Relaxed structures: CsKSnF6

In CsKSnF6, a fraction x of the Sn atoms was replaced by Ge. Every composition used one cell of 18 atoms with 2 of these sites, and the atoms and the lattice relaxed.

CsKSnF6 (C2), relaxed in r2SCAN (VASP):
{"group": "C2", "cell": {"a": 6.396, "b": 11.079, "c": 5.739, "beta": 90.01}, "sites": [["Cs", "2a", 0, 0, 0], ["F", "4c", 0.1224, 0.5365, 0.3052], ["F", "4c", 0.134, 0.793, 0.3052], ["F", "4c", 0.2434, 0.1705, 0.3052], ["K", "2b", 0, 0.3333, 0.5], ["Sn", "2b", 0, 0.6667, 0.5]]}

CsKSnF6 (started in C2), relaxed in PBEsol (Quantum ESPRESSO):
{"group": "P312", "cell": {"a": 6.361, "c": 5.809}, "sites": [["Cs", "1c", "1/3", "2/3", 0], ["F", "6l", 0.2618, 0.0064, 0.6935], ["K", "1f", "2/3", "1/3", 0.5], ["Sn", "1b", 0, 0, 0.5]]}

CsKSnF6 (C2), relaxed in HSE06 (VASP):
{"group": "C2", "cell": {"a": 6.418, "b": 11.134, "c": 5.871, "beta": 90.02}, "sites": [["Cs", "2a", 0, 0, 0], ["F", "4c", 0.1226, 0.5378, 0.3097], ["F", "4c", 0.132, 0.7923, 0.3096], ["F", "4c", 0.2448, 0.1698, 0.3099], ["K", "2b", 0, 0.3335, 0.5], ["Sn", "2b", 0, 0.6666, 0.5]]}

Cs2K2SnGeF12 (C2), relaxed in PBEsol (Quantum ESPRESSO):
{"group": "C2", "cell": {"a": 13.13, "b": 10.849, "c": 6.258, "beta": 118.44}, "sites": [["Cs", "4c", 0.2494, 0.7501, 0.7491], ["F", "4c", 0.0891, 0.7005, 0.9671], ["F", "4c", 0.0893, 0.4627, 0.9663], ["F", "4c", 0.0925, 0.5814, 0.3279], ["F", "4c", 0.0954, 0.0805, 0.8603], ["F", "4c", 0.0983, 0.956, 0.4643], ["F", "4c", 0.0988, 0.2187, 0.4776], ["Ge", "2a", 0, 0.5812, 0], ["K", "2a", 0, 0.9082, 0], ["K", "2b", 0, 0.4253, 0.5], ["Sn", "2b", 0, 0.0856, 0.5]]}

Cs2K2SnGeF12 (C2), relaxed in HSE06 (VASP):
{"group": "C2", "cell": {"a": 13.28, "b": 10.966, "c": 6.314, "beta": 118.36}, "sites": [["Cs", "4c", 0.2494, 0.25, 0.2498], ["F", "4c", 0.0878, 0.301, 0.7074], ["F", "4c", 0.0879, 0.5353, 0.7089], ["F", "4c", 0.0905, 0.4185, 0.3576], ["F", "4c", 0.0938, 0.9195, 0.8325], ["F", "4c", 0.0966, 0.0422, 0.2284], ["F", "4c", 0.0969, 0.7835, 0.2167], ["Ge", "2b", 0, 0.4186, 0.5], ["K", "2a", 0, 0.5752, 0], ["K", "2b", 0, 0.0917, 0.5], ["Sn", "2a", 0, 0.9145, 0]]}

CsKGeF6 (C2), relaxed in r2SCAN (VASP):
{"group": "C2", "cell": {"a": 6.195, "b": 10.728, "c": 5.666, "beta": 90.02}, "sites": [["Cs", "2a", 0, 0, 0], ["F", "4c", 0.118, 0.4541, 0.6835], ["F", "4c", 0.122, 0.2139, 0.6834], ["F", "4c", 0.2401, 0.332, 0.3168], ["Ge", "2b", 0, 0.3333, 0.5], ["K", "2b", 0, 0.6667, 0.5]]}

CsKGeF6 (C2), relaxed in PBEsol (Quantum ESPRESSO):
{"group": "C2", "cell": {"a": 6.162, "b": 10.674, "c": 5.722, "beta": 90.01}, "sites": [["Cs", "2a", 0, 0, 0], ["F", "4c", 0.1195, 0.5453, 0.3178], ["F", "4c", 0.1222, 0.7871, 0.3178], ["F", "4c", 0.2418, 0.6676, 0.6822], ["Ge", "2b", 0, 0.6667, 0.5], ["K", "2b", 0, 0.3334, 0.5]]}
